Relaxed structures: CsCoCl3

In CsCoCl3, the spins of the Co atoms were started parallel, alternating in sign from one plane of Co to the next, or absent. The atoms, the lattice and the sizes of the moments relaxed in each state.

CsCoCl3 (P63/mmc), spins ferromagnetic, relaxed in PBE (GPAW):
{"group": "P6_3/mmc", "cell": {"a": 7.394, "c": 5.948}, "sites": [["Cl", "6h", 0.151, 0.302, 0.25], ["Co", "2a", 0, 0, 0], ["Cs", "2d", "1/3", "2/3", 0.75]]}

CsCoCl3 (P63/mmc), spins alternating (0001) planes, relaxed in PBE (GPAW):
{"group": "P6_3/mmc", "cell": {"a": 7.373, "c": 6.031}, "sites": [["Cl", "6h", 0.1505, 0.3011, 0.25], ["Co", "2a", 0, 0, 0], ["Cs", "2d", "1/3", "2/3", 0.75]]}

CsCoCl3 (P63/mmc), no spin, relaxed in PBE (GPAW):
{"group": "P6_3/mmc", "cell": {"a": 7.301, "c": 5.813}, "sites": [["Cl", "6h", 0.1468, 0.2936, 0.25], ["Co", "2a", 0, 0, 0], ["Cs", "2d", "1/3", "2/3", 0.75]]}
